Relaxed structures: IrTe6Br3

A uniaxial stress strained IrTe6Br3 along [0001]. Positive strain is tensile. Indices refer to the conventional cell of the ordered crystal (R-3c). The atoms and the rest of the lattice relaxed, so that the only stress is the imposed one.

IrTe6Br3 (R-3c), -0.75% uniaxial strain along [0001], relaxed in r2SCAN+rVV10 (VASP):
{"group": "R-3c", "cell": {"a": 14.824, "c": 9.771}, "sites": [["Br", "18e", 0, 0.2702, 0.25], ["Ir", "6a", 0, 0, 0.25], ["Te", "36f", 0.0746, 0.1717, 0.5953]]}

IrTe6Br3 (R-3c), -0.75% uniaxial strain along [0001], relaxed in rev-vdW-DF2 (VASP):
{"group": "R-3c", "cell": {"a": 14.78, "c": 9.819}, "sites": [["Br", "18e", 0, 0.2726, 0.25], ["Ir", "6a", 0, 0, 0.25], ["Te", "36f", 0.0749, 0.173, 0.596]]}

IrTe6Br3 (R-3c), +0.75% uniaxial strain along [0001], relaxed in r2SCAN+rVV10 (VASP):
{"group": "R-3c", "cell": {"a": 14.764, "c": 9.919}, "sites": [["Br", "18e", 0, 0.2702, 0.25], ["Ir", "6a", 0, 0, 0.25], ["Te", "36f", 0.0747, 0.1713, 0.5951]]}

IrTe6Br3 (R-3c), +0.75% uniaxial strain along [0001], relaxed in rev-vdW-DF2 (VASP):
{"group": "R-3c", "cell": {"a": 14.723, "c": 9.967}, "sites": [["Br", "18e", 0, 0.2727, 0.25], ["Ir", "6a", 0, 0, 0.25], ["Te", "36f", 0.075, 0.1726, 0.5959]]}

IrTe6Br3 (R-3c), +1.5% uniaxial strain along [0001], relaxed in r2SCAN+rVV10 (VASP):
{"group": "R-3c", "cell": {"a": 14.733, "c": 9.992}, "sites": [["Br", "18e", 0, 0.2702, 0.25], ["Ir", "6a", 0, 0, 0.25], ["Te", "36f", 0.0747, 0.1712, 0.595]]}

IrTe6Br3 (R-3c), +1.5% uniaxial strain along [0001], relaxed in rev-vdW-DF2 (VASP):
{"group": "R-3c", "cell": {"a": 14.691, "c": 10.041}, "sites": [["Br", "18e", 0, 0.2729, 0.25], ["Ir", "6a", 0, 0, 0.25], ["Te", "36f", 0.0751, 0.1725, 0.5958]]}

IrTe6Br3 (R-3c), +1.5% uniaxial strain along [0001], other dimensions held, relaxed in r2SCAN+rVV10 (VASP):
{"group": "R-3c", "cell": {"a": 14.792, "c": 9.992}, "sites": [["Br", "18e", 0, 0.2695, 0.25], ["Ir", "6a", 0, 0, 0.25], ["Te", "36f", 0.0746, 0.1706, 0.5951]]}

IrTe6Br3 (R-3c), +1.5% uniaxial strain along [0001], other dimensions held, relaxed in rev-vdW-DF2 (VASP):
{"group": "R-3c", "cell": {"a": 14.75, "c": 10.041}, "sites": [["Br", "18e", 0, 0.2721, 0.25], ["Ir", "6a", 0, 0, 0.25], ["Te", "36f", 0.075, 0.1719, 0.5958]]}
